Relaxed structures: Ag2Te

In Ag2Te, one Te atom in 8 was replaced by P, Se or I. All runs used one cell of 24 atoms, in which the atoms and the lattice relaxed.

P substituting for Te in Ag2Te (P21/c), 1 in 8, relaxed in PBEsol (VASP):
24
Lattice="0.0392 -8.8844 -0.077 -7.7177 -4.408 0.0048 4.6636 -0.0867 -7.5104" pbc="T T T"
Ag 1.788 -7.805 -7.446
Te -1.031 -8.291 -7.27
Te -1.096 -3.799 -7.282
Ag 1.362 -2.891 -6.363
Ag -3.447 -11.567 -6.306
Ag -3.513 -7.249 -6.213
Ag 2.753 -0.477 -5.147
Ag -2.12 -5.079 -4.983
Ag 2.825 -5.024 -4.893
Ag -2.06 -9.439 -4.828
Te 0.374 -6.081 -4.044
Te 0.338 -1.631 -3.998
Te -3.443 -11.759 -3.496
Te -3.349 -7.238 -3.409
Ag -5.999 -12.776 -2.748
Ag -5.897 -8.23 -2.599
Ag -1 -3.971 -2.62
Ag -1.108 -8.378 -2.183
Ag -4.148 -10.197 -1.213
Ag 0.63 -6.07 -1.244
Ag -4.567 -5.86 -1.178
Ag 0.323 -1.737 -1.169
P -1.826 -9.926 -0.174
Te -1.968 -5.073 -0.188

Se substituting for Te in Ag2Te (P21/c), 1 in 8, relaxed in PBEsol (VASP):
24
Lattice="0.0117 -8.7601 0.0226 -7.7966 -4.3701 0.0535 4.7015 0.0132 -7.5786" pbc="T T T"
Te -1.083 -8.144 -7.268
Te -1.096 -3.732 -7.287
Ag 1.427 -7.199 -6.454
Ag 1.395 -2.766 -6.399
Ag -3.54 -11.439 -6.322
Ag -3.575 -7.127 -6.296
Ag -2.12 -5.004 -4.964
Ag 2.82 -4.922 -4.978
Ag 2.827 -0.509 -5.045
Ag -2.117 -9.335 -4.865
Te 0.368 -5.988 -4.037
Te 0.351 -1.559 -4.024
Te -3.446 -11.556 -3.467
Te -3.436 -7.148 -3.456
Ag -0.962 -3.784 -2.628
Ag -5.951 -12.594 -2.538
Ag -5.929 -8.182 -2.536
Ag -1.021 -8.169 -2.43
Ag 0.531 -6.02 -1.206
Ag 0.406 -1.637 -1.169
Ag -4.379 -10.247 -1.132
Ag -4.528 -5.926 -1.127
Se -1.962 -9.426 -0.157
Te -1.983 -4.991 -0.245

I substituting for Te in Ag2Te (P21/c), 1 in 8, relaxed in PBEsol (VASP):
24
Lattice="0.0048 -8.7892 -0.0228 -7.8163 -4.3902 0.0848 4.7619 -0.0213 -7.7669" pbc="T T T"
Te -0.999 -8.211 -7.444
Te -1.101 -3.825 -7.431
Ag 1.422 -7.117 -6.494
Ag 1.41 -2.876 -6.463
Ag -3.521 -11.471 -6.434
Ag -3.505 -7.214 -6.426
Ag -2.089 -9.4 -5.058
Ag 2.885 -4.961 -5.082
Ag 2.847 -0.549 -5.089
Ag -2.151 -5.002 -5.047
Te 0.365 -5.914 -4.135
Te 0.381 -1.581 -4.134
Te -3.464 -11.606 -3.572
Te -3.457 -7.186 -3.571
Ag -0.907 -8.129 -2.823
Ag -0.952 -3.777 -2.671
Ag -5.915 -12.683 -2.56
Ag -5.899 -8.293 -2.55
Ag 0.429 -6.095 -1.266
Ag -4.567 -10.45 -1.157
Ag -4.426 -5.989 -1.159
Ag 0.576 -1.738 -1.246
I -1.979 -9.389 -0.401
Te -1.976 -4.954 -0.246

I substituting for Te in Ag2Te (P21/c), 1 in 8, relaxed in r2SCAN (VASP):
24
Lattice="0.0115 -9.013 -0.0088 -7.9721 -4.4961 0.0281 4.7947 -0.0129 -7.8297" pbc="T T T"
Te -1.054 -8.376 -7.553
Te -1.198 -3.877 -7.542
Ag 1.379 -7.247 -6.557
Ag -3.658 -11.749 -6.523
Ag -3.623 -7.417 -6.516
Ag 1.368 -2.984 -6.493
Ag -2.149 -9.657 -5.148
Ag -2.238 -5.148 -5.129
Ag 2.926 -5.093 -5.11
Ag 2.877 -0.556 -5.121
Te 0.339 -6.007 -4.153
Te 0.365 -1.567 -4.155
Te -3.582 -11.909 -3.644
Te -3.581 -7.383 -3.646
Ag -0.968 -8.274 -2.919
Ag -1.016 -3.821 -2.73
Ag -6.071 -13.014 -2.607
Ag -6.047 -8.54 -2.608
Ag 0.43 -6.289 -1.271
Ag 0.634 -1.83 -1.255
Ag -4.67 -10.699 -1.184
Ag -4.485 -6.082 -1.204
I -1.981 -9.66 -0.413
Te -1.985 -5.085 -0.243
